Relaxed structures: AgS2

In AgS2, one S atom in 32 (site 3 of 4) was replaced by Cl or Sb. All runs used one cell of 48 atoms, in which the atoms and the lattice relaxed.

AgS2 (Cc), relaxed in HSE06:
{"group": "Cc", "cell": {"a": 6.405, "b": 11.211, "c": 8.001, "beta": 110.48}, "sites": [["Ag", "4a", 0.0029, 0.048, 0.0008], ["Ag", "4a", 0.4711, 0.2036, 0.9637], ["S", "4a", 0.0418, 0.2329, 0.7876], ["S", "4a", 0.0771, 0.4798, 0.3262], ["S", "4a", 0.1254, 0.1137, 0.323], ["S", "4a", 0.4694, 0.1263, 0.4217]]}

Cl substituting for S (site 3 of 4) in AgS2 (Cc), 1 in 32, spin-polarized, relaxed in r2SCAN:
48
Lattice="5.9364 5.523 -7.2622 5.9829 -5.6997 -7.362 -6.7957 -5.6476 -7.3244" pbc="T T T"
Ag 3.758 -6.282 -18.344
S 6.874 -4.257 -17.709
S 2.454 -4.445 -17.069
S 6.062 -2.63 -16.714
Ag 2.214 -5.026 -14.665
Ag -0.783 -3.556 -14.336
Ag 5.649 -3.335 -14.324
S -0.804 -7.25 -14.115
S 8.717 -1.708 -14.102
S 2.238 -1.569 -13.999
S 1.166 -7.017 -13.44
S -1.8 -5.629 -13.365
Cl 4.438 -5.353 -13.408
S 7.715 -0.069 -13.408
S 1.296 0.118 -13.336
S 4.178 -1.423 -13.226
S -1.518 -8.841 -12.998
S 7.899 -3.284 -13.034
S 1.372 -3.104 -12.931
Ag 0.967 -6.131 -11.131
Ag 4.047 -0.491 -10.917
Ag -2.175 -7.872 -10.685
Ag 7.459 -2.317 -10.664
S -2.297 -4.203 -10.463
S 4.07 -4.129 -10.472
Ag 0.982 -2.232 -10.53
S 7.291 1.37 -10.457
S -3.294 -5.837 -9.766
S 3.146 -5.825 -9.8
S -0.33 -4.427 -9.754
S 6.049 -4.354 -9.783
S 6.339 -0.28 -9.733
S -0.08 -0.175 -9.565
S 2.851 1.32 -9.621
S -3.053 -2.613 -9.379
S 6.482 2.942 -9.371
S 3.28 -2.617 -9.309
Ag -0.436 -5.494 -7.522
Ag 5.947 -5.251 -7.468
Ag 2.717 0.391 -7.284
Ag -3.423 -3.379 -6.959
Ag 3.135 -3.63 -6.937
S -0.062 -2.168 -6.89
S 1.644 -1.559 -5.98
S 4.682 4.186 -6.006
S -1.17 -3.298 -5.644
Ag 1.218 -0.508 -3.727
Ag -1.667 -2.097 -3.421

Cl substituting for S (site 3 of 4) in AgS2 (Cc), 1 in 32, spin-polarized, relaxed in PBEsol:
48
Lattice="5.9026 5.4719 -7.0528 5.9285 -5.6131 -7.1406 -6.7494 -5.5847 -7.0989" pbc="T T T"
Ag 3.734 -6.223 -17.768
S 6.801 -4.205 -17.241
S 2.435 -4.406 -16.577
S 5.988 -2.573 -16.236
Ag 2.158 -4.913 -14.197
Ag -0.781 -3.461 -13.869
Ag 5.632 -3.184 -13.858
S -0.815 -7.12 -13.741
S 8.652 -1.623 -13.744
S 2.217 -1.505 -13.632
Cl 4.408 -5.21 -13.063
S 1.161 -6.899 -13.046
S 7.671 0.019 -13.003
S -1.797 -5.502 -12.947
S 1.286 0.183 -12.942
S 4.157 -1.364 -12.828
S 7.837 -3.198 -12.654
S -1.519 -8.715 -12.604
S 1.355 -3.043 -12.546
Ag 0.965 -6.084 -10.75
Ag 4.029 -0.516 -10.532
Ag -2.203 -7.83 -10.321
Ag 7.384 -2.328 -10.307
S -2.284 -4.175 -10.193
S 4.035 -4.096 -10.232
Ag 0.982 -2.25 -10.16
S 7.223 1.337 -10.214
S 3.13 -5.792 -9.521
S -0.31 -4.375 -9.461
S 6.02 -4.326 -9.528
S -3.25 -5.809 -9.43
S 6.292 -0.311 -9.439
S -0.084 -0.21 -9.287
S 2.835 1.297 -9.341
S -3.047 -2.582 -9.103
S 6.416 2.907 -9.11
S 3.25 -2.584 -9.04
Ag -0.414 -5.372 -7.238
Ag 5.897 -5.115 -7.215
Ag 2.718 0.424 -7.027
Ag 3.093 -3.516 -6.689
Ag -3.396 -3.294 -6.703
S -0.118 -2.038 -6.736
S 4.677 4.171 -5.857
S 1.634 -1.509 -5.836
S -1.166 -3.258 -5.498
Ag 1.291 -0.57 -3.563
Ag -1.693 -2.176 -3.266

Cl substituting for S (site 3 of 4) in AgS2 (Cc), 1 in 32, spin-polarized, relaxed in HSE06:
48
Lattice="5.9144 5.614 -7.4707 5.9817 -5.6975 -7.4832 -6.8734 -5.6212 -7.528" pbc="T T T"
Ag 3.643 -6.257 -18.743
S 6.831 -4.272 -18.095
S 2.321 -4.395 -17.482
S 5.99 -2.641 -17.169
Ag 2.075 -4.893 -15.023
Ag -0.876 -3.392 -14.732
Ag 5.577 -3.135 -14.712
S -0.892 -7.094 -14.432
S 8.686 -1.535 -14.408
S 2.177 -1.363 -14.353
Cl 4.337 -5.153 -13.847
S 1.045 -6.887 -13.737
S -1.884 -5.472 -13.701
S 7.696 0.116 -13.746
S 1.225 0.318 -13.716
S 4.084 -1.227 -13.568
S -1.649 -8.688 -13.382
S 7.825 -3.094 -13.386
S 1.286 -2.897 -13.336
Ag 0.912 -6.188 -11.32
Ag 4.016 -0.521 -11.146
Ag -2.217 -7.941 -10.98
Ag 7.469 -2.359 -10.933
Ag 0.999 -2.25 -10.857
S -2.312 -4.239 -10.682
S 4.111 -4.238 -10.687
S 7.269 1.355 -10.69
S -3.273 -5.879 -9.961
S 3.149 -5.904 -10.019
S -0.379 -4.406 -9.951
S 6.333 -0.301 -9.976
S 6.037 -4.412 -9.936
S -0.134 -0.198 -9.887
S 2.767 1.295 -9.833
S -3.13 -2.646 -9.674
S 3.272 -2.699 -9.613
S 6.435 2.917 -9.64
Ag -0.454 -5.367 -7.636
Ag 5.95 -5.181 -7.537
Ag 2.684 0.501 -7.411
Ag 3.077 -3.516 -7.179
Ag -3.503 -3.257 -7.201
S -0.144 -1.949 -6.978
S 4.62 4.324 -6.166
S 1.588 -1.459 -6.077
S -1.239 -3.162 -5.833
Ag 1.319 -0.61 -3.675
Ag -1.715 -2.273 -3.438

Sb substituting for S (site 3 of 4) in AgS2 (Cc), 1 in 32, relaxed in r2SCAN:
48
Lattice="6.0169 5.4709 -7.3811 6.1303 -5.6819 -7.4527 -6.6623 -5.554 -7.2274" pbc="T T T"
Ag 3.986 -6.151 -18.373
S 7.181 -4.227 -17.885
S 2.743 -4.327 -17.087
S 6.36 -2.616 -16.857
Ag 2.888 -5.013 -14.701
Ag 5.568 -3.435 -14.568
Ag -0.64 -3.453 -14.485
S 8.867 -1.764 -14.219
S -0.569 -7.139 -14.121
S 2.424 -1.541 -14.105
S 1.461 -6.853 -13.506
S 7.922 -0.111 -13.492
S 4.394 -1.437 -13.37
S 1.557 0.141 -13.35
S -1.526 -5.511 -13.347
S 7.943 -3.343 -13.241
Sb 4.958 -5.622 -13.068
S 1.573 -3.096 -13.069
S -1.278 -8.721 -12.993
Ag 1.233 -6.092 -11.13
Ag 4.239 -0.458 -11.053
Ag 7.642 -2.373 -10.849
Ag -1.963 -7.766 -10.709
Ag 1.174 -2.257 -10.675
S 7.421 1.353 -10.591
S -2.112 -4.142 -10.447
S 4.323 -4.145 -10.36
S 6.519 -0.32 -9.859
S -3.12 -5.772 -9.764
S -0.14 -4.372 -9.745
S 0.131 -0.193 -9.67
S 3.031 1.359 -9.744
S 3.357 -5.798 -9.631
S 6.248 -4.284 -9.6
S 6.549 2.925 -9.581
S -2.888 -2.558 -9.362
S 3.448 -2.56 -9.393
Ag -0.294 -5.342 -7.466
Ag 2.925 0.381 -7.419
Ag 6.018 -5.322 -7.328
Ag 3.15 -3.598 -6.987
Ag -3.386 -3.277 -6.951
S -0.089 -1.828 -6.878
S 1.817 -1.554 -6.113
S 4.682 4.032 -5.989
S -1.023 -3.317 -5.762
Ag 1.223 -0.369 -3.789
Ag -1.836 -1.977 -3.656

Sb substituting for S (site 3 of 4) in AgS2 (Cc), 1 in 32, relaxed in PBEsol:
48
Lattice="5.9495 5.4053 -7.1546 6.0649 -5.6162 -7.2231 -6.5915 -5.4862 -7.0077" pbc="T T T"
Ag 3.961 -6.123 -17.784
S 7.079 -4.212 -17.393
S 2.733 -4.299 -16.598
S 6.27 -2.589 -16.347
Ag 2.833 -4.865 -14.228
Ag -0.626 -10.704 -14.064
Ag 5.493 -3.347 -14.08
Ag -0.649 -3.378 -14.018
S 8.751 -1.726 -13.837
S -0.569 -7.034 -13.746
S 2.374 -1.486 -13.731
S 1.497 -6.725 -13.12
S 7.83 -0.071 -13.067
S 4.344 -1.389 -12.969
S -1.515 -5.412 -12.932
S 1.531 0.192 -12.927
S 7.818 -3.31 -12.841
S 1.533 -3.045 -12.678
S -1.277 -8.611 -12.595
Sb 4.89 -5.559 -12.646
Ag 1.28 -6.087 -10.756
Ag 4.201 -0.461 -10.685
Ag 7.571 -2.386 -10.472
Ag -1.953 -7.707 -10.339
Ag 1.172 -2.28 -10.298
S 7.33 1.311 -10.338
S -2.09 -4.116 -10.191
S 4.279 -4.115 -10.08
S 6.446 -0.359 -9.562
S -3.094 -5.738 -9.469
S -0.105 -4.356 -9.477
S 3.003 1.334 -9.46
S 0.12 -0.242 -9.363
S 3.333 -5.759 -9.288
S 6.212 -4.255 -9.316
S 6.456 2.882 -9.308
S -2.857 -2.538 -9.075
S 3.416 -2.517 -9.099
Ag -0.263 -5.28 -7.231
Ag 2.907 0.426 -7.155
Ag 3.101 -3.517 -6.735
Ag -3.343 -3.191 -6.684
S -0.114 -1.806 -6.737
S 1.79 -1.497 -5.949
S 4.638 3.994 -5.826
S -1.021 -3.294 -5.578
Ag 1.223 -0.404 -3.649
Ag -1.841 -1.984 -3.508

Sb substituting for S (site 3 of 4) in AgS2 (Cc), 1 in 32, relaxed in HSE06:
48
Lattice="5.9835 5.5346 -7.5192 6.0849 -5.7224 -7.5823 -6.7195 -5.607 -7.4306" pbc="T T T"
Ag 3.871 -6.291 -18.735
S 7.082 -4.325 -18.213
S 2.613 -4.419 -17.441
S 6.233 -2.728 -17.228
Ag 2.755 -4.984 -14.966
Ag -0.73 -10.863 -14.878
Ag -0.683 -3.426 -14.81
Ag 5.546 -3.392 -14.843
S 8.811 -1.669 -14.48
S -0.64 -7.115 -14.42
S 2.374 -1.459 -14.385
S 1.334 -6.886 -13.755
S 7.868 -0.016 -13.775
S -1.609 -5.492 -13.676
S 4.302 -1.371 -13.64
S 1.478 0.205 -13.646
S 7.886 -3.242 -13.519
S 1.506 -3.021 -13.392
S -1.394 -8.698 -13.349
Sb 4.871 -5.589 -13.339
Ag 1.12 -6.222 -11.318
Ag 4.171 -0.528 -11.233
Ag 7.562 -2.423 -11.081
Ag -2.039 -7.906 -10.984
Ag 1.104 -2.318 -10.95
S 7.397 1.309 -10.752
S -2.175 -4.248 -10.676
S 4.253 -4.266 -10.576
S -3.181 -5.882 -10.015
S -0.242 -4.441 -9.956
S 6.472 -0.356 -10.046
S 3.295 -5.912 -9.868
S 0.063 -0.252 -9.896
S 2.936 1.313 -9.925
S 6.161 -4.379 -9.82
S 6.522 2.883 -9.768
S -2.988 -2.675 -9.632
S 3.374 -2.681 -9.643
Ag -0.337 -5.291 -7.598
Ag 2.851 0.44 -7.537
Ag 3.09 -3.535 -7.186
Ag -3.423 -3.272 -7.161
S -0.157 -1.742 -7.024
S 1.737 -1.512 -6.251
S 4.639 4.151 -6.123
S -1.074 -3.237 -5.951
Ag 1.202 -0.439 -3.865
Ag -1.688 -2.022 -3.709
